Computed properties of SrAg2Hg (Cmcm)

The starting structure is that of SrPtIn2 (Cmcm), with Pt replaced by Hg and In replaced by Ag.

Structure relaxed by PBE in a DFT program. Relaxed separately: the machine-learned potential PET-OMAD-S.

Computing times, on virtual CPUs of a shared Intel Xeon (Granite Rapids) server
Method | k-points | One run
PBE | 9×9×6 | 1.9 min on 1 CPU
r2SCAN | 9×9×6 | 1.7 min on 2 CPUs
PET-OMAD-S | n/a | under 1 s on 1 CPU
One run is the wall time to compute the 8-atom cell from scratch, at fixed geometry with those k-points, plus any analysis of its bands, orbitals and charges, which differs between methods.

The density of states is a broadened average over interpolated bands, and can be 20% or more from the value at the Fermi level itself.

The crystal is orthorhombic (Cmcm). Its primitive cell in extended XYZ format, in Å:
8
Lattice="2.4358 -5.6031 0 2.4358 5.6031 0 0 0 7.4341" pbc="T T T"
Sr 2.436 -4.648 5.576
Sr 2.436 4.648 1.859
Ag 2.436 -1.344 6.985
Ag 2.436 -1.344 4.166
Ag 2.436 1.344 0.449
Ag 2.436 1.344 3.268
Hg 2.436 3.226 5.576
Hg 2.436 -3.226 1.859

Formation energy (eV/atom): PBE gives −0.298, PET-OMAD-S gives −0.292
Volume per atom (Å³): PBE gives 25.36, PET-OMAD-S gives 23.44
Bulk modulus (GPa): PBE gives 44, PET-OMAD-S gives 53
Density of states at E_F (states/eV per atom): PBE gives 0.41
Shear modulus (GPa): PBE gives 14, PET-OMAD-S gives 15
Highest phonon at Γ (cm⁻¹): PBE gives 130, PET-OMAD-S gives 144

It has no band gap in PBE, and the states at the Fermi level are mainly Ag p, Sr d and Hg p.

At 0 K, PBE finds no imaginary vibration at the zone centre, though PET-OMAD-S finds a vibration that is very soft or unstable.